Relaxed structures: Sn3ZnO4

Sheets with different numbers of (001) layers were taken from layered Sn3ZnO4, stacked as in the bulk. Indices refer to the conventional cell of the ordered crystal (Pmm2). Each sheet stands free in vacuum, and its atoms and in-plane lattice relaxed.

A sheet of Sn3ZnO4 (Pmm2), 1 layer, relaxed in r2SCAN+D3(BJ) (VASP):
8
Lattice="7.2798 0 0 0 3.9795 0 0 0 15.3235" pbc="T T F"
Sn 1.734 0 6.504
Sn 5.546 0 6.504
O 3.64 0 7.644
O 1.737 1.99 7.566
O 5.542 1.99 7.566
O 0 0 7.844
Zn 3.64 1.99 8.038
Sn 0 1.99 8.885

A sheet of Sn3ZnO4 (Pmm2), 2 layers, relaxed in r2SCAN+D3(BJ) (VASP):
16
Lattice="7.4904 0 0 0 3.8684 0 0 0 20.0092" pbc="T T F"
Sn 1.808 0 6.424
Sn 5.682 0 6.424
O 3.745 0 7.495
O 1.815 1.934 7.554
O 5.675 1.934 7.554
O 0 0 7.694
Zn 3.745 1.934 8.041
Sn 0 1.934 8.773
Sn 1.849 0 11.258
Sn 5.641 0 11.258
O 0 0 12.431
O 1.82 1.934 12.358
O 5.671 1.934 12.358
O 3.745 0 12.507
Zn 3.745 1.934 12.896
Sn 0 1.934 13.567
